Relaxed structures: Be2TaScSi2

In Be2TaScSi2 at 4 GPa, every Si atom was replaced by Ga, Ge or Sn. Each began in the structure of Be2TaScSi2, and the atoms and the lattice relaxed at 4 GPa within its symmetry.

Be2TaScSi2 (P-3m1), at 4 GPa, relaxed in PBEsol (GPAW):
{"group": "P-3m1", "cell": {"a": 3.646, "c": 6.838}, "sites": [["Be", "2d", "1/3", "2/3", 0.2311], ["Sc", "1b", 0, 0, 0.5], ["Si", "2d", "1/3", "2/3", 0.751], ["Ta", "1a", 0, 0, 0]]}

Be2TaScGa2 (P-3m1), at 4 GPa, relaxed in PBEsol (GPAW) (doubtful):
{"group": "P-3m1", "cell": {"a": 3.946, "c": 6.128}, "sites": [["Be", "2d", "1/3", "2/3", 0.2272], ["Ga", "2d", "1/3", "2/3", 0.7481], ["Sc", "1b", 0, 0, 0.5], ["Ta", "1a", 0, 0, 0]]}

Be2TaScGe2 (P-3m1), at 4 GPa, relaxed in PBEsol (GPAW):
{"group": "P-3m1", "cell": {"a": 3.697, "c": 6.947}, "sites": [["Be", "2d", "1/3", "2/3", 0.223], ["Ge", "2d", "1/3", "2/3", 0.7449], ["Sc", "1b", 0, 0, 0.5], ["Ta", "1a", 0, 0, 0]]}

Be2TaScSn2 (P-3m1), at 4 GPa, relaxed in PBEsol (GPAW):
{"group": "P-3m1", "cell": {"a": 3.958, "c": 7.166}, "sites": [["Be", "2d", "1/3", "2/3", 0.1914], ["Sc", "1b", 0, 0, 0.5], ["Sn", "2d", "1/3", "2/3", 0.7389], ["Ta", "1a", 0, 0, 0]]}
